Relaxed structures: MgGeN2

In MgGeN2, one Ge atom in 8 was replaced by B, Ga or In. All runs used one cell of 32 atoms, in which the atoms and the lattice relaxed.

MgGeN2 (Pna21), relaxed in r2SCAN:
{"group": "Pna2_1", "cell": {"a": 5.497, "b": 6.606, "c": 5.171}, "sites": [["Ge", "4a", 0.0736, 0.6258, 0.0078], ["Mg", "4a", 0.0849, 0.1234, 0.0001], ["N", "4a", 0.0598, 0.6066, 0.3673], ["N", "4a", 0.1006, 0.1439, 0.4061]]}

MgGeN2 (Pna21), relaxed in r2SCAN+D3(BJ):
{"group": "Pna2_1", "cell": {"a": 5.478, "b": 6.585, "c": 5.15}, "sites": [["Ge", "4a", 0.0738, 0.6259, 0.0078], ["Mg", "4a", 0.0846, 0.1233, 0], ["N", "4a", 0.0601, 0.6068, 0.3678], ["N", "4a", 0.1001, 0.1437, 0.4057]]}

MgGeN2 (Pna21), relaxed in HSEsol:
{"group": "Pna2_1", "cell": {"a": 5.461, "b": 6.571, "c": 5.132}, "sites": [["Ge", "4a", 0.0736, 0.6259, 0.0077], ["Mg", "4a", 0.0844, 0.1233, 0.9998], ["N", "4a", 0.0595, 0.606, 0.367], ["N", "4a", 0.1008, 0.1446, 0.4068]]}

B substituting for Ge in MgGeN2 (Pna21), 1 in 8, spin-polarized, relaxed in r2SCAN:
32
Lattice="-5.4516 -0.0099 -5.1293 5.4097 -0.0066 -5.0848 -0.0229 -6.5703 -5.1177" pbc="T T T"
N 0.494 -5.665 -13.269
Ge -0.445 -4.138 -12.797
N -3.031 -5.911 -10.888
N 2.35 -5.854 -10.873
N -0.384 -3.992 -10.946
Mg 0.401 -5.787 -10.207
Mg -2.335 -4.101 -10.219
Mg 3.168 -4.057 -10.224
Ge 0.342 -2.468 -10.205
N 0.29 -2.572 -8.366
N -2.389 -0.695 -8.332
N 0.516 -5.596 -8.104
N -2.189 -4.237 -8.137
N 3.213 -4.196 -8.129
Mg -3.203 -2.471 -7.742
Ge -3.132 -5.758 -7.637
Ge 2.299 -5.739 -7.602
Ge -0.414 -4.061 -7.553
Mg 2.167 -2.488 -7.57
Mg -0.466 -0.848 -7.591
N -0.261 -3.82 -5.723
N -3.3 -2.346 -5.665
N 4.821 -0.968 -5.634
N -0.467 -1.122 -5.474
N 1.947 -2.356 -5.431
Mg 0.429 -5.732 -5.157
B 0.319 -2.488 -5.084
Ge -2.286 -0.901 -5.075
Ge 3.041 -0.844 -5.05
N 0.321 -2.618 -3.488
N -2.407 -0.748 -3.216
Mg -0.44 -0.811 -2.639

B substituting for Ge in MgGeN2 (Pna21), 1 in 8, spin-polarized, relaxed in r2SCAN+D3(BJ):
32
Lattice="-5.4371 -0.0061 -5.1098 5.3864 -0.0029 -5.056 -0.0273 -6.5503 -5.0888" pbc="T T T"
N 0.48 -5.647 -13.204
Ge -0.448 -4.115 -12.74
N -0.391 -3.974 -10.889
N -3.031 -5.886 -10.83
N 2.33 -5.83 -10.811
Mg 0.386 -5.767 -10.156
Mg -2.336 -4.082 -10.173
Mg 3.145 -4.041 -10.169
Ge 0.337 -2.452 -10.155
N 0.282 -2.556 -8.319
N -2.385 -0.691 -8.291
N 0.504 -5.58 -8.059
N -2.19 -4.219 -8.102
N 3.194 -4.176 -8.084
Mg -3.2 -2.462 -7.709
Ge -3.128 -5.74 -7.602
Ge 2.285 -5.718 -7.559
Mg -0.47 -0.839 -7.551
Ge -0.422 -4.044 -7.516
Mg 2.154 -2.477 -7.534
N -0.267 -3.806 -5.687
N -3.288 -2.342 -5.643
N 4.802 -0.962 -5.606
N -0.468 -1.11 -5.456
N 1.928 -2.346 -5.391
Mg 0.42 -5.715 -5.13
B 0.298 -2.47 -5.058
Ge -2.281 -0.898 -5.055
Ge 3.03 -0.836 -5.023
N 0.324 -2.604 -3.469
N -2.398 -0.75 -3.197
Mg -0.435 -0.815 -2.633

Ga substituting for Ge in MgGeN2 (Pna21), 1 in 8, spin-polarized, relaxed in r2SCAN:
32
Lattice="-5.5011 -0.0207 -5.1579 5.5327 -0.0017 -5.1916 0.0044 -6.6313 -5.1891" pbc="T T T"
N 0.581 -5.688 -13.423
Ge -0.383 -4.162 -12.89
N 2.453 -5.932 -11.053
N -3.087 -5.932 -11.044
N -0.3 -4.045 -11.026
Mg 0.498 -5.831 -10.368
Mg -2.262 -4.152 -10.361
Mg 3.263 -4.146 -10.371
Ge 0.435 -2.501 -10.316
N 0.353 -2.633 -8.454
N -2.398 -0.728 -8.441
N 0.576 -5.695 -8.28
N -2.193 -4.286 -8.258
N 3.329 -4.282 -8.268
Ge 2.365 -5.802 -7.752
Mg -3.212 -2.509 -7.768
Mg 2.316 -2.509 -7.771
Mg -0.44 -0.847 -7.764
Ge -3.154 -5.805 -7.719
Ge -0.386 -4.177 -7.735
N -0.343 -4.075 -5.898
N -3.304 -2.372 -5.653
N 2.288 -2.358 -5.691
N -0.585 -0.907 -5.663
N 4.997 -0.944 -5.664
Mg 0.462 -5.815 -5.179
Ga 0.442 -2.507 -5.157
Ge 3.195 -0.844 -5.154
Ge -2.353 -0.842 -5.125
N -2.432 -0.711 -3.264
N 0.315 -2.602 -3.229
Mg -0.464 -0.818 -2.583

Ga substituting for Ge in MgGeN2 (Pna21), 1 in 8, spin-polarized, relaxed in PBEsol:
32
Lattice="-5.5141 -0.0071 -5.1669 5.5268 0.0043 -5.1805 -0.0005 -6.6436 -5.1755" pbc="T T T"
N 0.562 -5.688 -13.41
Ge -0.393 -4.151 -12.881
N -3.11 -5.929 -11.032
N 2.441 -5.931 -11.032
N -0.317 -4.042 -11.01
Mg 0.476 -5.836 -10.362
Mg -2.287 -4.145 -10.357
Mg 3.246 -4.139 -10.354
Ge 0.418 -2.489 -10.312
N 0.336 -2.62 -8.444
N -2.417 -0.713 -8.443
N 0.562 -5.697 -8.266
N -2.206 -4.284 -8.253
N 3.321 -4.28 -8.247
Mg -3.224 -2.505 -7.769
Mg 2.304 -2.503 -7.761
Mg -0.456 -0.827 -7.755
Ge -3.164 -5.808 -7.717
Ge 2.357 -5.807 -7.733
Ge -0.4 -4.171 -7.727
N -0.346 -4.076 -5.884
N -3.31 -2.371 -5.653
N 2.277 -2.362 -5.672
N -0.588 -0.904 -5.668
N 4.993 -0.941 -5.658
Mg 0.453 -5.822 -5.166
Ga 0.418 -2.488 -5.145
Ge -2.358 -0.832 -5.138
Ge 3.186 -0.84 -5.15
N -2.438 -0.709 -3.266
N 0.323 -2.611 -3.213
Mg -0.464 -0.821 -2.594

Ga substituting for Ge in MgGeN2 (Pna21), 1 in 8, spin-polarized, relaxed in r2SCAN+D3(BJ):
32
Lattice="-5.4809 -0.0209 -5.1351 5.5124 -0.0026 -5.1687 0.0048 -6.6135 -5.1669" pbc="T T T"
N 0.576 -5.676 -13.365
Ge -0.383 -4.153 -12.835
N -3.076 -5.915 -10.993
N 2.444 -5.915 -11.002
N -0.299 -4.035 -10.976
Mg 0.496 -5.816 -10.324
Mg -2.255 -4.142 -10.317
Mg 3.25 -4.134 -10.327
Ge 0.435 -2.494 -10.271
N 0.352 -2.626 -8.414
N -2.387 -0.728 -8.401
N 0.571 -5.681 -8.246
N -2.187 -4.274 -8.224
N 3.313 -4.269 -8.233
Ge -3.143 -5.789 -7.686
Ge 2.355 -5.787 -7.718
Ge -0.386 -4.167 -7.7
Mg -3.198 -2.504 -7.737
Mg 2.309 -2.504 -7.737
Mg -0.435 -0.845 -7.73
N -0.343 -4.067 -5.868
N 2.282 -2.353 -5.666
N -3.289 -2.368 -5.631
N -0.579 -0.904 -5.637
N 4.981 -0.941 -5.641
Mg 0.46 -5.799 -5.157
Ga 0.441 -2.501 -5.138
Ge -2.344 -0.841 -5.103
Ge 3.185 -0.842 -5.132
N 0.313 -2.593 -3.213
N -2.423 -0.711 -3.247
Mg -0.462 -0.814 -2.573

Ga substituting for Ge in MgGeN2 (Pna21), 1 in 8, spin-polarized, relaxed in HSE06:
32
Lattice="-5.5187 -0.0232 -5.1424 5.5467 -0.0182 -5.172 0.0109 -6.6376 -5.1837" pbc="T T T"
N 0.586 -5.705 -13.369
Ge -0.395 -4.178 -12.866
N 2.467 -5.96 -11.022
N -3.094 -5.945 -11.02
N -0.296 -4.052 -11.011
Mg 3.283 -4.163 -10.351
Mg 0.522 -5.814 -10.345
Mg -2.257 -4.165 -10.338
Ge 0.433 -2.519 -10.288
N 0.357 -2.657 -8.427
N -2.398 -0.736 -8.4
N 0.582 -5.707 -8.266
N -2.196 -4.301 -8.244
N 3.34 -4.303 -8.247
Mg -3.225 -2.523 -7.761
Mg -0.428 -0.858 -7.816
Ge -3.156 -5.803 -7.701
Ge 2.371 -5.817 -7.736
Ge -0.396 -4.198 -7.71
Mg 2.324 -2.535 -7.741
N -0.35 -4.098 -5.886
N 2.31 -2.374 -5.673
N -3.322 -2.375 -5.641
N 5.012 -0.955 -5.621
N -0.596 -0.929 -5.565
Mg 0.474 -5.806 -5.179
Ga 0.479 -2.565 -5.169
Ge 3.205 -0.864 -5.134
Ge -2.414 -0.843 -5.101
N -2.443 -0.708 -3.252
N 0.31 -2.588 -3.238
Mg -0.471 -0.815 -2.559

Ga substituting for Ge in MgGeN2 (Pna21), 1 in 8, spin-polarized, relaxed in HSEsol:
32
Lattice="-5.4778 -0.0298 -5.1059 5.5149 -0.0194 -5.1452 0.0122 -6.6114 -5.157" pbc="T T T"
N 0.587 -5.687 -13.293
Ge -0.389 -4.176 -12.791
N -3.058 -5.931 -10.954
N 2.458 -5.939 -10.961
N -0.283 -4.04 -10.948
Mg 0.521 -5.804 -10.284
Mg -2.236 -4.157 -10.277
Mg 3.265 -4.149 -10.297
Ge 0.439 -2.512 -10.227
N 0.357 -2.652 -8.379
N -2.374 -0.737 -8.349
N 0.582 -5.683 -8.217
N -2.178 -4.29 -8.194
N 3.318 -4.287 -8.203
Ge -3.135 -5.786 -7.655
Ge 2.36 -5.796 -7.696
Ge -0.388 -4.185 -7.666
Mg -3.19 -2.516 -7.715
Mg 2.314 -2.527 -7.699
Mg -0.417 -0.866 -7.731
N -0.34 -4.082 -5.851
N -3.296 -2.367 -5.607
N 2.299 -2.362 -5.639
N 4.984 -0.955 -5.599
N -0.583 -0.932 -5.541
Mg 0.473 -5.79 -5.15
Ga 0.481 -2.553 -5.146
Ge 3.192 -0.86 -5.105
Ge -2.38 -0.849 -5.066
N 0.301 -2.58 -3.224
N -2.431 -0.707 -3.228
Mg -0.468 -0.807 -2.551

In substituting for Ge in MgGeN2 (Pna21), 1 in 8, spin-polarized, relaxed in r2SCAN:
32
Lattice="-5.5464 -0.0153 -5.2003 5.5764 0.0006 -5.2324 0.0056 -6.6583 -5.2258" pbc="T T T"
N 0.594 -5.689 -13.524
Ge -0.384 -4.181 -12.947
N 2.461 -5.977 -11.149
N -3.151 -5.933 -11.148
N -0.288 -4.061 -11.081
Mg 0.507 -5.843 -10.452
Mg -2.253 -4.181 -10.446
Mg 3.263 -4.193 -10.44
Ge 0.443 -2.508 -10.377
N 0.357 -2.655 -8.501
N -2.44 -0.733 -8.526
N 0.587 -5.73 -8.371
N -2.222 -4.302 -8.339
N 3.376 -4.321 -8.33
Mg 2.368 -2.519 -7.884
Mg -0.463 -0.824 -7.876
Ge -3.183 -5.822 -7.779
Ge 2.375 -5.83 -7.821
Ge -0.404 -4.225 -7.828
Mg -3.226 -2.516 -7.775
N -0.429 -4.211 -5.997
N 2.457 -2.37 -5.813
N -0.677 -0.776 -5.793
N -3.324 -2.378 -5.652
N 5.068 -0.934 -5.659
Mg 0.467 -5.838 -5.192
In 0.447 -2.492 -5.211
Ge -2.407 -0.804 -5.17
Ge 3.254 -0.836 -5.198
N -2.444 -0.689 -3.305
N 0.318 -2.597 -3.103
Mg -0.479 -0.801 -2.546

In substituting for Ge in MgGeN2 (Pna21), 1 in 8, spin-polarized, relaxed in PBEsol:
32
Lattice="-5.557 -0.0077 -5.2072 5.5757 0.0026 -5.2272 0.0033 -6.6696 -5.2205" pbc="T T T"
N 0.582 -5.694 -13.522
Ge -0.392 -4.18 -12.945
N 2.455 -5.981 -11.14
N -3.168 -5.934 -11.143
N -0.299 -4.066 -11.074
Mg 0.494 -5.854 -10.451
Mg -2.269 -4.183 -10.446
Mg 3.253 -4.191 -10.433
Ge 0.432 -2.503 -10.381
N 0.347 -2.648 -8.501
N -2.452 -0.726 -8.527
N 0.58 -5.735 -8.365
N -2.232 -4.303 -8.338
N 3.372 -4.321 -8.321
Mg 2.359 -2.518 -7.879
Mg -0.471 -0.815 -7.871
Ge -3.191 -5.829 -7.78
Ge 2.372 -5.836 -7.811
Ge -0.412 -4.223 -7.828
Mg -3.232 -2.516 -7.78
N -0.432 -4.212 -5.991
N 2.451 -2.378 -5.8
N -0.676 -0.78 -5.797
N -3.329 -2.379 -5.656
N 5.068 -0.933 -5.661
Mg 0.463 -5.845 -5.188
In 0.433 -2.486 -5.207
Ge -2.409 -0.797 -5.181
Ge 3.25 -0.836 -5.196
N -2.448 -0.69 -3.307
N 0.325 -2.604 -3.097
Mg -0.479 -0.802 -2.554

In substituting for Ge in MgGeN2 (Pna21), 1 in 8, spin-polarized, relaxed in r2SCAN+D3(BJ):
32
Lattice="-5.5274 -0.0177 -5.1803 5.5568 0.0014 -5.2116 0.0032 -6.6373 -5.2064" pbc="T T T"
N 0.586 -5.674 -13.473
Ge -0.388 -4.169 -12.898
N 2.448 -5.956 -11.104
N -3.142 -5.915 -11.103
N -0.29 -4.052 -11.036
Mg 0.503 -5.827 -10.412
Mg -2.248 -4.17 -10.406
Mg 3.249 -4.179 -10.4
Ge 0.441 -2.501 -10.337
N 0.355 -2.646 -8.467
N -2.431 -0.735 -8.49
N 0.58 -5.714 -8.34
N -2.22 -4.288 -8.31
N 3.359 -4.306 -8.3
Mg 2.358 -2.512 -7.855
Ge -3.176 -5.804 -7.75
Ge 2.364 -5.812 -7.792
Ge -0.408 -4.211 -7.797
Mg -0.46 -0.823 -7.848
Mg -3.215 -2.511 -7.745
N -0.431 -4.198 -5.97
N 2.451 -2.363 -5.793
N -0.673 -0.773 -5.773
N -3.311 -2.375 -5.631
N 5.054 -0.927 -5.637
Mg 0.464 -5.817 -5.172
In 0.449 -2.486 -5.191
Ge 3.244 -0.833 -5.178
Ge -2.399 -0.805 -5.149
N -2.435 -0.69 -3.289
N 0.316 -2.586 -3.089
Mg -0.478 -0.797 -2.535

In substituting for Ge in MgGeN2 (Pna21), 1 in 8, spin-polarized, relaxed in HSE06:
32
Lattice="-5.5529 -0.0314 -5.1965 5.5835 -0.0055 -5.2291 -0.0002 -6.6521 -5.2364" pbc="T T T"
N 0.587 -5.7 -13.521
Ge -0.397 -4.196 -12.954
N 2.459 -5.982 -11.155
N -3.14 -5.946 -11.158
N -0.286 -4.071 -11.096
Mg 0.521 -5.833 -10.44
Mg -2.244 -4.191 -10.448
Mg 3.27 -4.199 -10.446
Ge 0.439 -2.525 -10.378
N 0.355 -2.676 -8.508
N -2.436 -0.749 -8.52
N 0.584 -5.731 -8.367
N -2.231 -4.315 -8.351
N 3.376 -4.325 -8.333
Mg 2.363 -2.533 -7.874
Mg -0.455 -0.851 -7.905
Ge -3.195 -5.82 -7.783
Ge 2.375 -5.83 -7.832
Ge -0.422 -4.233 -7.826
Mg -3.234 -2.529 -7.777
N -0.441 -4.202 -6.002
N 2.462 -2.367 -5.815
N -0.698 -0.78 -5.768
N -3.338 -2.385 -5.653
N 5.075 -0.935 -5.649
Mg 0.467 -5.825 -5.211
In 0.487 -2.543 -5.214
Ge 3.261 -0.843 -5.196
Ge -2.445 -0.824 -5.146
N -2.457 -0.697 -3.298
N 0.31 -2.585 -3.124
Mg -0.488 -0.801 -2.538

In substituting for Ge in MgGeN2 (Pna21), 1 in 8, spin-polarized, relaxed in HSEsol:
32
Lattice="-5.515 -0.0329 -5.1617 5.5505 -0.0052 -5.1995 0.0011 -6.6246 -5.205" pbc="T T T"
N 0.588 -5.675 -13.438
Ge -0.39 -4.181 -12.876
N 2.449 -5.958 -11.088
N -3.112 -5.927 -11.089
N -0.279 -4.053 -11.028
Mg 0.519 -5.812 -10.38
Mg -2.229 -4.175 -10.385
Mg 3.252 -4.181 -10.384
Ge 0.441 -2.516 -10.314
N 0.354 -2.667 -8.456
N -2.418 -0.746 -8.466
N 0.583 -5.705 -8.316
N -2.214 -4.3 -8.298
N 3.355 -4.309 -8.283
Mg -0.445 -0.847 -7.852
Ge 2.363 -5.807 -7.786
Ge -0.415 -4.216 -7.779
Mg 2.352 -2.524 -7.829
Ge -3.173 -5.797 -7.734
Mg -3.207 -2.52 -7.73
N -0.433 -4.184 -5.964
N 2.447 -2.355 -5.779
N -0.688 -0.783 -5.731
N -3.314 -2.375 -5.616
N 5.047 -0.931 -5.615
Mg 0.467 -5.8 -5.179
In 0.481 -2.527 -5.184
Ge 3.244 -0.838 -5.165
Ge -2.424 -0.824 -5.113
N -2.443 -0.694 -3.275
N 0.305 -2.574 -3.106
Mg -0.483 -0.795 -2.523
